Relaxed structures: TaNiGa

Biaxial strain was applied to TaNiGa in the (001) plane. Positive strain is tensile. The atoms and the rest of the lattice relaxed, so that the only stress is the imposed one.

TaNiGa (F-43m), relaxed in HSE06 (our DFT code):
{"group": "F-43m", "cell": {"a": 5.696}, "sites": [["Ga", "4b", 0, 0, 0.5], ["Ni", "4d", 0.25, 0.25, 0.75], ["Ta", "4a", 0, 0, 0]]}

TaNiGa (F-43m), relaxed in optB88-vdW (VASP):
{"group": "F-43m", "cell": {"a": 5.736}, "sites": [["Ga", "4b", 0, 0, 0.5], ["Ni", "4c", 0.25, 0.25, 0.25], ["Ta", "4a", 0, 0, 0]]}

TaNiGa (F-43m), relaxed in MS-PBEl (VASP):
{"group": "F-43m", "cell": {"a": 5.685}, "sites": [["Ga", "4b", 0, 0, 0.5], ["Ni", "4c", 0.25, 0.25, 0.25], ["Ta", "4a", 0, 0, 0]]}

TaNiGa (F-43m), relaxed in TPSS (VASP):
{"group": "F-43m", "cell": {"a": 5.7}, "sites": [["Ga", "4b", 0, 0, 0.5], ["Ni", "4c", 0.25, 0.25, 0.25], ["Ta", "4a", 0, 0, 0]]}

TaNiGa (F-43m), relaxed in B1WC (VASP):
{"group": "F-43m", "cell": {"a": 5.656}, "sites": [["Ga", "4b", 0, 0, 0.5], ["Ni", "4d", 0.25, 0.25, 0.75], ["Ta", "4a", 0, 0, 0]]}

TaNiGa (F-43m), -2% biaxial strain in the (001) plane, relaxed in HSE06 (our DFT code):
{"group": "I-4m2", "cell": {"a": 3.947, "c": 5.792}, "sites": [["Ga", "2b", 0, 0, 0.5], ["Ni", "2d", 0, 0.5, 0.75], ["Ta", "2a", 0, 0, 0]]}

TaNiGa (F-43m), -2% biaxial strain in the (001) plane, relaxed in PBEsol (our DFT code):
{"group": "I-4m2", "cell": {"a": 3.934, "c": 5.776}, "sites": [["Ga", "2b", 0, 0, 0.5], ["Ni", "2d", 0, 0.5, 0.75], ["Ta", "2a", 0, 0, 0]]}

TaNiGa (F-43m), -2% biaxial strain in the (001) plane, relaxed in r2SCAN (our DFT code):
{"group": "I-4m2", "cell": {"a": 3.949, "c": 5.796}, "sites": [["Ga", "2b", 0, 0, 0.5], ["Ni", "2d", 0, 0.5, 0.75], ["Ta", "2a", 0, 0, 0]]}

TaNiGa (F-43m), -2% biaxial strain in the (001) plane, relaxed in optB88-vdW (VASP):
{"group": "I-4m2", "cell": {"a": 3.975, "c": 5.84}, "sites": [["Ga", "2b", 0, 0, 0.5], ["Ni", "2d", 0, 0.5, 0.75], ["Ta", "2a", 0, 0, 0]]}

TaNiGa (F-43m), -2% biaxial strain in the (001) plane, relaxed in MS-PBEl (VASP):
{"group": "I-4m2", "cell": {"a": 3.94, "c": 5.778}, "sites": [["Ga", "2b", 0, 0, 0.5], ["Ni", "2d", 0, 0.5, 0.75], ["Ta", "2a", 0, 0, 0]]}

TaNiGa (F-43m), -2% biaxial strain in the (001) plane, relaxed in TPSS (VASP):
{"group": "I-4m2", "cell": {"a": 3.95, "c": 5.8}, "sites": [["Ga", "2b", 0, 0, 0.5], ["Ni", "2d", 0, 0.5, 0.75], ["Ta", "2a", 0, 0, 0]]}

TaNiGa (F-43m), -2% biaxial strain in the (001) plane, relaxed in B1WC (VASP):
{"group": "I-4m2", "cell": {"a": 3.919, "c": 5.753}, "sites": [["Ga", "2b", 0, 0, 0.5], ["Ni", "2d", 0, 0.5, 0.75], ["Ta", "2a", 0, 0, 0]]}

TaNiGa (F-43m), -1% biaxial strain in the (001) plane, relaxed in HSE06 (our DFT code):
{"group": "I-4m2", "cell": {"a": 3.987, "c": 5.742}, "sites": [["Ga", "2b", 0, 0, 0.5], ["Ni", "2d", 0, 0.5, 0.75], ["Ta", "2a", 0, 0, 0]]}

TaNiGa (F-43m), -1% biaxial strain in the (001) plane, relaxed in PBEsol (our DFT code):
{"group": "I-4m2", "cell": {"a": 3.974, "c": 5.725}, "sites": [["Ga", "2b", 0, 0, 0.5], ["Ni", "2d", 0, 0.5, 0.75], ["Ta", "2a", 0, 0, 0]]}

TaNiGa (F-43m), -1% biaxial strain in the (001) plane, relaxed in r2SCAN (our DFT code):
{"group": "I-4m2", "cell": {"a": 3.989, "c": 5.746}, "sites": [["Ga", "2b", 0, 0, 0.5], ["Ni", "2d", 0, 0.5, 0.75], ["Ta", "2a", 0, 0, 0]]}

TaNiGa (F-43m), -1% biaxial strain in the (001) plane, relaxed in optB88-vdW (VASP):
{"group": "I-4m2", "cell": {"a": 4.015, "c": 5.786}, "sites": [["Ga", "2b", 0, 0, 0.5], ["Ni", "2d", 0, 0.5, 0.75], ["Ta", "2a", 0, 0, 0]]}

TaNiGa (F-43m), -1% biaxial strain in the (001) plane, relaxed in MS-PBEl (VASP):
{"group": "I-4m2", "cell": {"a": 3.98, "c": 5.728}, "sites": [["Ga", "2b", 0, 0, 0.5], ["Ni", "2d", 0, 0.5, 0.75], ["Ta", "2a", 0, 0, 0]]}

TaNiGa (F-43m), -1% biaxial strain in the (001) plane, relaxed in TPSS (VASP):
{"group": "I-4m2", "cell": {"a": 3.99, "c": 5.748}, "sites": [["Ga", "2b", 0, 0, 0.5], ["Ni", "2d", 0, 0.5, 0.75], ["Ta", "2a", 0, 0, 0]]}

TaNiGa (F-43m), -1% biaxial strain in the (001) plane, relaxed in B1WC (VASP):
{"group": "I-4m2", "cell": {"a": 3.959, "c": 5.703}, "sites": [["Ga", "2b", 0, 0, 0.5], ["Ni", "2d", 0, 0.5, 0.75], ["Ta", "2a", 0, 0, 0]]}

TaNiGa (F-43m), +1% biaxial strain in the (001) plane, relaxed in HSE06 (our DFT code):
{"group": "I-4m2", "cell": {"a": 4.068, "c": 5.653}, "sites": [["Ga", "2b", 0, 0, 0.5], ["Ni", "2d", 0, 0.5, 0.75], ["Ta", "2a", 0, 0, 0]]}

TaNiGa (F-43m), +1% biaxial strain in the (001) plane, relaxed in PBEsol (our DFT code):
{"group": "I-4m2", "cell": {"a": 4.055, "c": 5.633}, "sites": [["Ga", "2b", 0, 0, 0.5], ["Ni", "2d", 0, 0.5, 0.75], ["Ta", "2a", 0, 0, 0]]}

TaNiGa (F-43m), +1% biaxial strain in the (001) plane, relaxed in r2SCAN (our DFT code):
{"group": "I-4m2", "cell": {"a": 4.07, "c": 5.655}, "sites": [["Ga", "2b", 0, 0, 0.5], ["Ni", "2d", 0, 0.5, 0.75], ["Ta", "2a", 0, 0, 0]]}

TaNiGa (F-43m), +1% biaxial strain in the (001) plane, relaxed in optB88-vdW (VASP):
{"group": "I-4m2", "cell": {"a": 4.096, "c": 5.689}, "sites": [["Ga", "2b", 0, 0, 0.5], ["Ni", "2c", 0, 0.5, 0.25], ["Ta", "2a", 0, 0, 0]]}

TaNiGa (F-43m), +1% biaxial strain in the (001) plane, relaxed in MS-PBEl (VASP):
{"group": "I-4m2", "cell": {"a": 4.06, "c": 5.646}, "sites": [["Ga", "2b", 0, 0, 0.5], ["Ni", "2d", 0, 0.5, 0.75], ["Ta", "2a", 0, 0, 0]]}

TaNiGa (F-43m), +1% biaxial strain in the (001) plane, relaxed in TPSS (VASP):
{"group": "I-4m2", "cell": {"a": 4.071, "c": 5.655}, "sites": [["Ga", "2b", 0, 0, 0.5], ["Ni", "2d", 0, 0.5, 0.75], ["Ta", "2a", 0, 0, 0]]}

TaNiGa (F-43m), +1% biaxial strain in the (001) plane, relaxed in B1WC (VASP):
{"group": "I-4m2", "cell": {"a": 4.039, "c": 5.612}, "sites": [["Ga", "2b", 0, 0, 0.5], ["Ni", "2d", 0, 0.5, 0.75], ["Ta", "2a", 0, 0, 0]]}

TaNiGa (F-43m), +2% biaxial strain in the (001) plane, relaxed in HSE06 (our DFT code):
{"group": "I-4m2", "cell": {"a": 4.108, "c": 5.613}, "sites": [["Ga", "2b", 0, 0, 0.5], ["Ni", "2c", 0, 0.5, 0.25], ["Ta", "2a", 0, 0, 0]]}

TaNiGa (F-43m), +2% biaxial strain in the (001) plane, relaxed in PBEsol (our DFT code):
{"group": "I-4m2", "cell": {"a": 4.095, "c": 5.592}, "sites": [["Ga", "2b", 0, 0, 0.5], ["Ni", "2d", 0, 0.5, 0.75], ["Ta", "2a", 0, 0, 0]]}

TaNiGa (F-43m), +2% biaxial strain in the (001) plane, relaxed in r2SCAN (our DFT code):
{"group": "I-4m2", "cell": {"a": 4.11, "c": 5.615}, "sites": [["Ga", "2b", 0, 0, 0.5], ["Ni", "2d", 0, 0.5, 0.75], ["Ta", "2a", 0, 0, 0]]}

TaNiGa (F-43m), +2% biaxial strain in the (001) plane, relaxed in optB88-vdW (VASP):
{"group": "I-4m2", "cell": {"a": 4.137, "c": 5.646}, "sites": [["Ga", "2b", 0, 0, 0.5], ["Ni", "2d", 0, 0.5, 0.75], ["Ta", "2a", 0, 0, 0]]}

TaNiGa (F-43m), +2% biaxial strain in the (001) plane, relaxed in MS-PBEl (VASP):
{"group": "I-4m2", "cell": {"a": 4.1, "c": 5.608}, "sites": [["Ga", "2b", 0, 0, 0.5], ["Ni", "2d", 0, 0.5, 0.75], ["Ta", "2a", 0, 0, 0]]}

TaNiGa (F-43m), +2% biaxial strain in the (001) plane, relaxed in TPSS (VASP):
{"group": "I-4m2", "cell": {"a": 4.111, "c": 5.613}, "sites": [["Ga", "2b", 0, 0, 0.5], ["Ni", "2d", 0, 0.5, 0.75], ["Ta", "2a", 0, 0, 0]]}

TaNiGa (F-43m), +2% biaxial strain in the (001) plane, relaxed in B1WC (VASP):
{"group": "I-4m2", "cell": {"a": 4.079, "c": 5.572}, "sites": [["Ga", "2b", 0, 0, 0.5], ["Ni", "2c", 0, 0.5, 0.25], ["Ta", "2a", 0, 0, 0]]}

TaNiGa (F-43m), +2% biaxial strain in the (001) plane, other dimensions held, relaxed in HSE06 (our DFT code):
{"group": "I-4m2", "cell": {"a": 4.108, "c": 5.696}, "sites": [["Ga", "2b", 0, 0, 0.5], ["Ni", "2c", 0, 0.5, 0.25], ["Ta", "2a", 0, 0, 0]]}

TaNiGa (F-43m), +2% biaxial strain in the (001) plane, other dimensions held, relaxed in PBEsol (our DFT code):
{"group": "I-4m2", "cell": {"a": 4.095, "c": 5.677}, "sites": [["Ga", "2b", 0, 0, 0.5], ["Ni", "2d", 0, 0.5, 0.75], ["Ta", "2a", 0, 0, 0]]}

TaNiGa (F-43m), +2% biaxial strain in the (001) plane, other dimensions held, relaxed in r2SCAN (our DFT code):
{"group": "I-4m2", "cell": {"a": 4.11, "c": 5.699}, "sites": [["Ga", "2b", 0, 0, 0.5], ["Ni", "2d", 0, 0.5, 0.75], ["Ta", "2a", 0, 0, 0]]}

TaNiGa (F-43m), +2% biaxial strain in the (001) plane, other dimensions held, relaxed in optB88-vdW (VASP):
{"group": "I-4m2", "cell": {"a": 4.137, "c": 5.736}, "sites": [["Ga", "2b", 0, 0, 0.5], ["Ni", "2d", 0, 0.5, 0.75], ["Ta", "2a", 0, 0, 0]]}

TaNiGa (F-43m), +2% biaxial strain in the (001) plane, other dimensions held, relaxed in MS-PBEl (VASP):
{"group": "I-4m2", "cell": {"a": 4.1, "c": 5.685}, "sites": [["Ga", "2b", 0, 0, 0.5], ["Ni", "2d", 0, 0.5, 0.75], ["Ta", "2a", 0, 0, 0]]}

TaNiGa (F-43m), +2% biaxial strain in the (001) plane, other dimensions held, relaxed in TPSS (VASP):
{"group": "I-4m2", "cell": {"a": 4.111, "c": 5.7}, "sites": [["Ga", "2b", 0, 0, 0.5], ["Ni", "2d", 0, 0.5, 0.75], ["Ta", "2a", 0, 0, 0]]}

TaNiGa (F-43m), +2% biaxial strain in the (001) plane, other dimensions held, relaxed in B1WC (VASP):
{"group": "I-4m2", "cell": {"a": 4.079, "c": 5.656}, "sites": [["Ga", "2b", 0, 0, 0.5], ["Ni", "2c", 0, 0.5, 0.25], ["Ta", "2a", 0, 0, 0]]}
